Relaxed structures: NaTlCdTe2

In NaTlCdTe2, one Cd atom in 6 was replaced by Li, In or Bi. All runs used one cell of 30 atoms, in which the atoms and the lattice relaxed.

NaTlCdTe2 (C2/m), relaxed in r2SCAN:
{"group": "C2/m", "cell": {"a": 18.196, "b": 4.808, "c": 8.878, "beta": 118.61}, "sites": [["Cd", "4i", 0.0613, 0.5, 0.7241], ["Na", "4i", 0.0787, 0, 0.2354], ["Te", "4i", 0.1183, 0, 0.9305], ["Te", "4i", 0.1211, 0.5, 0.4765], ["Tl", "4i", 0.2453, 0, 0.7547]]}

Li substituting for Cd in NaTlCdTe2 (C2/m), 1 in 6, relaxed in r2SCAN:
30
Lattice="-5.5812 0 6.9071 8.9494 -7.1786 1.5199 8.9494 7.1786 1.5199" pbc="T T T"
Te 6.486 -2.379 1.694
Te 6.486 2.379 1.694
Na 0.155 0 1.927
Tl 3.321 -2.344 2.408
Tl 3.321 2.344 2.408
Cd 6.331 -4.759 3.237
Te 15.423 0 3.196
Cd 6.331 4.759 3.237
Li 6.306 0 3.316
Na 9.091 -2.379 3.433
Na 9.091 2.379 3.433
Tl 12.159 0 3.937
Te 3.844 -4.775 4.716
Te 3.822 0 4.704
Te 3.844 4.775 4.716
Te 8.468 -4.785 5.239
Te 8.517 0 5.247
Te 8.468 4.785 5.239
Tl 0.16 0 6.07
Na 3.173 -2.375 6.512
Na 3.173 2.375 6.512
Cd 6.009 0 6.565
Cd 5.988 -4.77 6.686
Cd 5.988 4.77 6.686
Te -3.133 0 6.751
Tl 9.076 -2.378 7.555
Tl 9.076 2.378 7.555
Na 12.137 0 8.017
Te 5.828 -2.364 8.257
Te 5.828 2.364 8.257

Li substituting for Cd in NaTlCdTe2 (C2/m), 1 in 6, relaxed in PBEsol:
30
Lattice="-5.5649 0 6.9632 8.6045 -7.1091 1.2746 8.6045 7.1091 1.2746" pbc="T T T"
Te 6.234 -2.347 1.566
Te 6.234 2.347 1.566
Na 0.257 0 2.016
Tl 3.135 -2.317 2.173
Tl 3.135 2.317 2.173
Te 14.819 0 2.826
Cd 6.045 -4.711 3.093
Cd 6.045 4.711 3.093
Li 6.016 0 3.166
Na 8.853 -2.368 3.274
Na 8.853 2.368 3.274
Tl 11.647 0 3.465
Te 3.501 -4.711 4.434
Te 3.488 0 4.435
Te 3.501 4.711 4.434
Te 8.134 -4.738 5.087
Te 8.167 0 5.071
Te 8.134 4.738 5.087
Tl -0.017 0 6.109
Na 2.756 -2.348 6.249
Na 2.756 2.348 6.249
Cd 5.633 0 6.291
Cd 5.597 -4.718 6.398
Cd 5.597 4.718 6.398
Te -3.22 0 6.678
Tl 8.586 -2.355 7.344
Tl 8.586 2.355 7.344
Na 11.335 0 7.464
Te 5.427 -2.341 7.965
Te 5.427 2.341 7.965

In substituting for Cd in NaTlCdTe2 (C2/m), 1 in 6, relaxed in r2SCAN:
30
Lattice="-5.5215 0 6.8797 8.9032 -7.3601 1.5513 8.9032 7.3601 1.5513" pbc="T T T"
Te 6.386 -2.652 1.599
Te 6.386 2.652 1.599
Na 0.145 0 1.94
Tl 3.164 -2.532 2.458
Tl 3.164 2.532 2.458
In 6.264 0 3.058
Te 15.349 0 3.234
Cd 6.302 -4.989 3.286
Cd 6.302 4.989 3.286
Na 8.969 -2.503 3.436
Na 8.969 2.503 3.436
Tl 12.079 0 4.018
Te 3.815 0 4.729
Te 3.856 -4.93 4.802
Te 3.856 4.93 4.802
Te 8.388 0 5.147
Te 8.457 -4.918 5.265
Te 8.457 4.918 5.265
Tl 0.243 0 5.978
Na 3.277 -2.462 6.508
Na 3.277 2.462 6.508
Cd 5.97 0 6.712
Cd 6.008 -4.902 6.786
Te -2.993 0 6.812
Cd 6.008 4.902 6.786
Tl 9.123 -2.398 7.529
Tl 9.123 2.398 7.529
Na 12.222 0 8.134
Te 5.851 -2.425 8.316
Te 5.851 2.425 8.316

In substituting for Cd in NaTlCdTe2 (C2/m), 1 in 6, relaxed in PBEsol:
30
Lattice="-5.4982 0 6.896 8.5216 -7.3507 1.2788 8.5216 7.3507 1.2788" pbc="T T T"
Te 6.082 -2.653 1.436
Te 6.082 2.653 1.436
Na 0.235 0 2.022
Tl 2.952 -2.537 2.226
Tl 2.952 2.537 2.226
In 5.916 0 2.791
Te 14.662 0 2.785
Cd 5.981 -4.993 3.078
Cd 5.981 4.993 3.078
Na 8.667 -2.508 3.242
Na 8.667 2.508 3.242
Tl 11.479 0 3.505
Te 3.463 0 4.398
Te 3.498 -4.933 4.496
Te 3.498 4.933 4.496
Te 7.975 0 4.899
Te 8.082 -4.918 5.065
Te 8.082 4.918 5.065
Tl 0.12 0 5.968
Na 2.834 -2.46 6.169
Na 2.834 2.46 6.169
Cd 5.54 0 6.402
Cd 5.595 -4.897 6.487
Cd 5.595 4.897 6.487
Te -3.014 0 6.754
Tl 8.579 -2.386 7.195
Tl 8.579 2.386 7.195
Na 11.429 0 7.559
Te 5.416 -2.419 7.966
Te 5.416 2.419 7.966

Bi substituting for Cd in NaTlCdTe2 (C2/m), 1 in 6, relaxed in r2SCAN:
30
Lattice="-5.4731 0 6.8556 8.9486 -7.4036 1.6426 8.9486 7.4036 1.6426" pbc="T T T"
Te 6.482 -2.833 1.656
Te 6.482 2.833 1.656
Na 0.171 0 1.969
Tl 3.231 -2.612 2.45
Tl 3.231 2.612 2.45
Bi 6.026 0 2.827
Cd 6.426 -5.087 3.427
Te 15.451 0 3.406
Cd 6.426 5.087 3.427
Na 8.961 -2.485 3.559
Na 8.961 2.485 3.559
Tl 12.159 0 4.181
Te 3.939 -4.956 4.863
Te 3.885 0 4.871
Te 3.939 4.956 4.863
Te 8.503 0 5.298
Te 8.562 -4.951 5.401
Te 8.562 4.951 5.401
Tl 0.214 0 6.049
Na 3.404 -2.518 6.585
Na 3.404 2.518 6.585
Te -2.984 0 6.77
Cd 6.093 0 6.81
Cd 6.08 -4.913 6.874
Cd 6.08 4.913 6.874
Tl 9.228 -2.337 7.593
Tl 9.228 2.337 7.593
Na 12.34 0 8.26
Te 5.938 -2.444 8.428
Te 5.938 2.444 8.428

Bi substituting for Cd in NaTlCdTe2 (C2/m), 1 in 6, relaxed in PBEsol:
30
Lattice="-5.4531 0 6.8688 8.4538 -7.4784 1.2769 8.4538 7.4784 1.2769" pbc="T T T"
Te 6.068 -2.889 1.462
Te 6.068 2.889 1.462
Tl 2.935 -2.702 2.143
Na 0.343 0 2.121
Tl 2.935 2.702 2.143
Bi 5.765 0 2.53
Te 14.611 0 2.828
Cd 5.993 -5.162 3.171
Cd 5.993 5.162 3.171
Na 8.599 -2.589 3.291
Na 8.599 2.589 3.291
Tl 11.399 0 3.464
Te 3.38 0 4.282
Te 3.458 -5.033 4.486
Te 3.458 5.033 4.486
Te 7.897 0 4.829
Te 8.072 -5.01 5.157
Te 8.072 5.01 5.157
Tl 0.14 0 5.991
Na 2.744 -2.519 6.06
Na 2.744 2.519 6.06
Cd 5.465 0 6.331
Cd 5.53 -4.962 6.522
Cd 5.53 4.962 6.522
Te -2.948 0 6.724
Tl 8.495 -2.335 7.177
Tl 8.495 2.335 7.177
Na 11.367 0 7.519
Te 5.304 -2.418 7.891
Te 5.304 2.418 7.891
